Relaxed structures: SnGe3

One point defect at a time was put into SnGe3: Ge-on-Sn antisite (next to 3 Ge and 1 Sn); Sn vacancy (next to 1 Ge and 3 Sn). The perfect cell has 24 atoms. Its lattice was held, and the atoms relaxed.

SnGe3 (P1), relaxed in r2SCAN (VASP):
24
Lattice="0 8.3449 0 2.4174 4.1725 -6.8297 -10.9061 -2.0862 -0.0099" pbc="T T T"
Sn -8.414 2.088 -6.71
Sn -8.414 6.26 -6.71
Ge -5.906 2.085 -5.915
Ge -5.906 6.258 -5.915
Ge -1.682 4.174 -5.72
Ge -1.682 8.346 -5.72
Ge 0.662 4.171 -4.88
Ge 0.662 8.344 -4.88
Ge -5.576 4.173 -4.548
Ge -5.576 8.346 -4.548
Ge -3.258 4.171 -3.732
Ge -3.258 8.344 -3.732
Sn -9.598 4.172 -3.482
Sn -9.598 8.345 -3.482
Ge -7.104 4.171 -2.533
Ge -7.104 8.344 -2.533
Ge -3.033 2.087 -2.342
Ge -3.033 6.259 -2.342
Sn -0.57 2.087 -1.49
Sn -0.57 6.26 -1.49
Ge -6.822 2.086 -1.119
Ge -6.822 6.259 -1.119
Ge -4.48 2.086 -0.28
Ge -4.48 6.258 -0.28

SnGe3 (P1), relaxed in PBEsol (Quantum ESPRESSO):
24
Lattice="0 8.3259 0 2.402 4.1629 -6.8149 -10.9136 -2.0815 -0.0371" pbc="T T T"
Sn -8.425 2.083 -6.707
Sn -8.425 6.246 -6.707
Ge -5.913 2.08 -5.92
Ge -5.913 6.243 -5.92
Ge -1.705 4.163 -5.722
Ge -1.705 8.326 -5.722
Ge 0.636 4.162 -4.871
Ge 0.636 8.325 -4.871
Ge -5.59 4.161 -4.553
Ge -5.59 8.324 -4.553
Ge -3.269 4.164 -3.74
Ge -3.269 8.327 -3.74
Sn -9.595 4.162 -3.501
Sn -9.595 8.325 -3.501
Ge -7.106 4.162 -2.542
Ge -7.106 8.325 -2.542
Ge -3.056 2.083 -2.351
Ge -3.056 6.246 -2.351
Sn -0.586 2.083 -1.502
Sn -0.586 6.246 -1.502
Ge -6.828 2.08 -1.135
Ge -6.828 6.243 -1.135
Ge -4.489 2.082 -0.291
Ge -4.489 6.245 -0.291

A neutral Ge-on-Sn antisite (next to 3 Ge and 1 Sn) in SnGe3 (P1), 24-atom cell, relaxed in r2SCAN (VASP):
24
Lattice="0 8.3449 0 2.4174 4.1725 -6.8297 -10.9061 -2.0862 -0.0099" pbc="T T T"
Sn -8.418 2.089 -6.707
Sn -8.42 6.259 -6.712
Ge -5.9 2.091 -5.918
Ge -5.91 6.256 -5.919
Ge -1.683 4.19 -5.709
Ge -1.652 8.325 -5.699
Ge 0.693 4.253 -4.824
Ge 0.708 8.258 -4.823
Ge -5.612 4.175 -4.544
Ge -5.579 8.345 -4.548
Ge -3.282 4.178 -3.722
Ge -3.256 8.339 -3.728
Ge -9.627 4.17 -3.496
Sn -9.602 8.34 -3.482
Ge -7.236 4.175 -2.58
Ge -7.105 8.345 -2.525
Ge -3.042 2.088 -2.344
Ge -2.986 6.258 -2.341
Sn -0.473 6.262 -1.556
Sn -0.572 2.087 -1.495
Ge -6.851 2.102 -1.139
Ge -6.817 6.244 -1.13
Ge -4.499 2.099 -0.287
Ge -4.441 6.245 -0.272

A neutral Ge-on-Sn antisite (next to 3 Ge and 1 Sn) in SnGe3 (P1), 24-atom cell, relaxed in PBEsol (Quantum ESPRESSO):
24
Lattice="0 8.3259 0 2.402 4.1629 -6.8149 -10.9136 -2.0815 -0.0371" pbc="T T T"
Sn -8.425 2.082 -6.703
Sn -8.431 6.246 -6.705
Ge -5.905 2.083 -5.926
Ge -5.918 6.24 -5.928
Ge -1.706 4.18 -5.707
Ge -1.674 8.31 -5.7
Ge 0.661 4.251 -4.814
Ge 0.675 8.238 -4.804
Ge -5.592 8.322 -4.555
Ge -5.627 4.163 -4.548
Ge -3.295 4.172 -3.731
Ge -3.267 8.32 -3.738
Ge -9.623 4.16 -3.512
Sn -9.593 8.328 -3.509
Ge -7.241 4.167 -2.596
Ge -7.105 8.321 -2.536
Ge -3.063 2.083 -2.352
Ge -3.006 6.246 -2.345
Sn -0.492 6.246 -1.567
Sn -0.59 2.081 -1.507
Ge -6.856 2.099 -1.159
Ge -6.82 6.222 -1.146
Ge -4.508 2.094 -0.297
Ge -4.451 6.236 -0.283

A neutral Sn vacancy (next to 1 Ge and 3 Sn) in SnGe3 (P1), 24-atom cell, relaxed in r2SCAN (VASP):
23
Lattice="0 8.3449 0 2.4174 4.1725 -6.8297 -10.9061 -2.0862 -0.0099" pbc="T T T"
Ge -5.999 2.125 -5.977
Ge -5.927 6.226 -5.949
Ge -1.628 4.179 -5.7
Ge -1.637 8.328 -5.709
Ge 0.726 4.105 -4.89
Ge 0.738 8.404 -4.879
Ge -5.696 8.365 -4.583
Ge -5.545 4.147 -4.53
Ge -3.185 4.151 -3.686
Ge -3.259 8.362 -3.736
Sn -9.637 4.165 -3.472
Sn 1.034 2.079 -3.159
Ge -7.202 -0.006 -2.531
Ge -7.118 4.166 -2.532
Ge -2.846 2.058 -2.305
Ge -2.977 6.269 -2.32
Sn -0.531 6.277 -1.309
Ge -6.773 2.067 -1.14
Ge -6.81 6.265 -1.115
Ge -4.388 2.075 -0.29
Ge -4.472 6.256 -0.269
Sn -0.006 0.555 -0.138
Sn 0.027 3.694 -0.092

A neutral Sn vacancy (next to 1 Ge and 3 Sn) in SnGe3 (P1), 24-atom cell, relaxed in PBEsol (Quantum ESPRESSO):
23
Lattice="0 8.3259 0 2.402 4.1629 -6.8149 -10.9136 -2.0815 -0.0371" pbc="T T T"
Ge -6.027 2.115 -5.983
Ge -5.941 6.212 -5.952
Ge -1.649 4.173 -5.702
Ge -1.653 8.306 -5.711
Ge 0.706 4.072 -4.885
Ge 0.73 8.42 -4.887
Ge -5.715 8.345 -4.585
Ge -5.562 4.133 -4.535
Ge -3.193 4.129 -3.684
Ge -3.268 8.352 -3.737
Sn -9.648 4.162 -3.514
Sn 0.979 2.081 -3.081
Ge -7.228 -0.007 -2.539
Ge -7.134 4.156 -2.542
Ge -2.773 2.051 -2.289
Ge -2.993 6.254 -2.334
Sn -0.546 6.266 -1.306
Ge -6.775 2.061 -1.154
Ge -6.824 6.25 -1.129
Ge -4.376 2.071 -0.315
Ge -4.479 6.241 -0.28
Sn -0.013 0.563 -0.156
Sn 0.036 3.666 -0.13
